Relaxed structures: Mo3Ni

In Mo3Ni, every Ni atom was replaced by Cu or Ag. Each began in the structure of Mo3Ni, and the atoms and the lattice relaxed within its symmetry.

Mo3Cu (Pm-3m), relaxed in PBEsol (VASP):
{"group": "Pm-3m", "cell": {"a": 3.854}, "sites": [["Cu", "1a", 0, 0, 0], ["Mo", "3c", 0, 0.5, 0.5]]}

Mo3Cu (Pm-3m), relaxed in LDA (Quantum ESPRESSO):
{"group": "Pm-3m", "cell": {"a": 3.822}, "sites": [["Cu", "1a", 0, 0, 0], ["Mo", "3c", 0, 0.5, 0.5]]}
